Relaxed structures: Cs2CdF4

Films of Cs2CdF4 with (001) faces were cut to different thicknesses. Each has the bulk's composition, and bare surfaces. The in-plane lattice was held at the bulk's, and all atoms relaxed.

Cs2CdF4 (I4/mmm), relaxed in PBE (GPAW):
{"group": "I4/mmm", "cell": {"a": 4.573, "c": 14.875}, "sites": [["Cd", "2a", 0, 0, 0], ["Cs", "4e", 0, 0, 0.3537], ["F", "4c", 0, 0.5, 0], ["F", "4e", 0, 0, 0.1502]]}

The (001) surface of Cs2CdF4 (I4/mmm), 7.4 Å film, relaxed in PBE (GPAW):
7
Lattice="4.5731 0 0 0 4.5731 0 0 0 17.4926" pbc="T T F"
F 2.287 2.287 6.53
Cs 0 0 6.562
F 2.287 0 8.746
F 0 2.287 8.746
Cd 2.287 2.287 8.746
Cs 0 0 10.93
F 2.287 2.287 10.962

The (001) surface of Cs2CdF4 (I4/mmm), 14.9 Å film, relaxed in PBE (GPAW):
14
Lattice="4.5731 0 0 0 4.5731 0 0 0 24.9337" pbc="T T F"
Cs 0 0 6.547
F 2.287 2.287 6.518
F 2.287 0 8.723
F 0 2.287 8.723
Cd 2.287 2.287 8.731
Cs 0 0 10.915
F 2.287 2.287 10.97
F 0 0 13.964
Cs 2.287 2.287 14.019
Cd 0 0 16.202
F 2.287 0 16.211
F 0 2.287 16.211
F 0 0 18.416
Cs 2.287 2.287 18.387

The (001) surface of Cs2CdF4 (I4/mmm), 22.3 Å film, relaxed in PBE (GPAW):
21
Lattice="4.5731 0 0 0 4.5731 0 0 0 32.3749" pbc="T T F"
Cs 0 0 6.549
F 2.287 2.287 6.517
F 2.287 0 8.729
F 0 2.287 8.729
Cd 2.287 2.287 8.731
Cs 0 0 10.913
F 2.287 2.287 10.967
F 0 0 13.952
Cs 2.287 2.287 14.006
Cd 0 0 16.187
F 2.287 0 16.187
F 0 2.287 16.187
F 0 0 18.422
Cs 2.287 2.287 18.369
F 2.287 2.287 21.408
Cs 0 0 21.462
F 2.287 0 23.646
F 0 2.287 23.646
Cd 2.287 2.287 23.644
Cs 0 0 25.825
F 2.287 2.287 25.858
